Computed properties of VTaNbC3 (P-3m1)

The starting structure is that of TaC (Fm-3m), with 1/3 of the Ta replaced by Nb and 1/3 of the Ta replaced by V in one ordered arrangement.

Method
We optimised the atoms and lattice with plane-wave r2SCAN in VASP, keeping the symmetry. For comparison we relaxed it with PBEsol (VASP) and the machine-learned potential PET-MAD-S 1.6.

Computing times, on virtual CPUs of a shared server
Method | k-points | One run
r2SCAN (VASP) | 11×11×2 | not given
r2SCAN (GPAW) | 11×11×2 | 2.1 min on 8 CPUs
PBEsol (VASP) | 11×11×2 | not given
LAK (VASP) | 11×11×2 | not given
PET-MAD-S 1.6 | n/a | under 1 s on 1 CPU
One run is the wall time to compute the 12-atom cell from scratch, at fixed geometry with those k-points, plus any analysis of its bands, orbitals and charges, which differs between methods.

The density of states is a broadened average over interpolated bands, and can be 20% or more from the value at the Fermi level itself. The formation energy's elemental references include diamond-cubic C.

Properties
Formation energy (eV/atom): r2SCAN gives −0.640, PBEsol gives −0.580, PET-MAD-S 1.6 gives −0.659
Volume per atom (Å³): r2SCAN gives 10.49, PBEsol gives 10.28, PET-MAD-S 1.6 gives 10.47
Bulk modulus (GPa): PET-MAD-S 1.6 gives 243
Density of states within 0.4 eV of E_F (states/eV per atom): r2SCAN gives 0.40, PBEsol gives 0.41

It has no band gap in r2SCAN, and the states at the Fermi level are mainly V d and Nb d.

Stability
At 0 K, PET-MAD-S 1.6 finds no imaginary vibration in a supercell of 48 atoms.

Structure
The crystal is trigonal (P-3m1). Its primitive cell in extended XYZ format, in Å:
12
Lattice="3.1034 0 0 -1.5517 2.6876 0 0 0 15.0911" pbc="T T T"
C 0 1.792 13.755
C 0 0 11.182
C 1.552 0.896 8.846
C 0 1.792 6.245
C 0 0 3.909
C 1.552 0.896 1.336
V 0 1.792 10.011
V 1.552 0.896 5.08
Nb 0 0 0
Nb 0 0 7.546
Ta 1.552 0.896 12.462
Ta 0 1.792 2.629